Magnetic moments of Nb6FeCo6Zn16 (Fm-3m)

The starting structure is that of Hf6Co7Ga16 (Fm-3m), with the Co on one of its sites replaced by Fe, Ga replaced by Zn, and Hf replaced by Nb.

VASP relaxed the atoms and the lattice in PBE, with PBE PAW potentials (Fe_pv, Co, Zn, Nb_pv), a 520 eV cutoff, Gaussian smearing of 0.1 eV and 4×4×4 k-points along the computed cell's own vectors. The spins are collinear and spin–orbit coupling is left out, so no moment has an orbital part. An atom's moment is the part within a sphere round it, so the atoms' moments needn't add up to the cell's. In a test, such moments on V to Ni lay typically 0.2 to 0.4 μB from measured ordered moments.

Computing times, on virtual CPUs of a shared Intel Xeon server
Method | k-points | Work | Runs | Total CPU time
PBE (VASP) | 4×4×4 | 1 cell of 29 atoms, relaxed | 2 | 1.7 h
A total includes any relaxation, mostly from another method's geometry, and further runs for band edges, spin states, other properties or references, whose cells and meshes can differ.

The PBE formation energy is against the pure elements, each relaxed by the same method, and has no fitted corrections. In a test on known compounds, such values lay typically 0.05 eV per atom from measured enthalpies, and over 0.18 in one case of ten. It doesn't show whether the crystal is stable against other compounds.

The crystal is cubic (Fm-3m). Its 29-atom cell in extended XYZ format, in Å:
29
Lattice="0 5.9019 5.9019 5.9019 0 5.9019 5.9019 5.9019 0" pbc="T T T"
Fe 0 0 0
Co 2.951 2.951 0
Co 2.951 5.902 2.951
Co 5.902 2.951 2.951
Co 2.951 2.951 5.902
Co 2.951 0 2.951
Co 0 2.951 2.951
Zn 7.317 7.317 10.389
Zn 7.317 10.389 7.317
Zn 10.389 7.317 7.317
Zn 10.389 10.389 10.389
Zn 4.487 4.487 1.415
Zn 4.487 1.415 4.487
Zn 1.415 4.487 4.487
Zn 1.415 1.415 1.415
Zn 3.951 3.951 7.853
Zn 3.951 7.853 3.951
Zn 7.853 3.951 3.951
Zn 7.853 7.853 7.853
Zn 7.853 7.853 3.951
Zn 7.853 3.951 7.853
Zn 3.951 7.853 7.853
Zn 3.951 3.951 3.951
Nb 5.902 5.902 8.024
Nb 5.902 3.78 5.902
Nb 3.78 5.902 5.902
Nb 5.902 5.902 3.78
Nb 5.902 8.024 5.902
Nb 8.024 5.902 5.902

Spin moments in μB, in the same order of atoms:
PBE: 2.25 0.18 0.18 0.18 0.18 0.18 0.18 −0.01 −0.01 −0.01 −0.01 −0.01 −0.01 −0.01 −0.01 0.00 0.00 0.00 0.00 0.00 0.00 0.00 0.00 0.01 0.01 0.01 0.01 0.01 0.01

Property | Method and value
Net spin moment of the 29-atom cell | PBE gives 3.34 μB
Formation energy | PBE gives −0.011 eV/atom
Volume | PBE gives 14.18 Å³ per atom

In PBE the state given has parallel spins, and no gap or one of under 0.1 eV. Its spins started with sizes of 3 μB on Fe and 2.5 μB on Co. The crystal was relaxed from a start with parallel spins. No other order was tried, so the true one is left open. The relaxation kept the symmetry of the atoms and their starting spins. Any distortions of under 0.02 Å were then averaged out.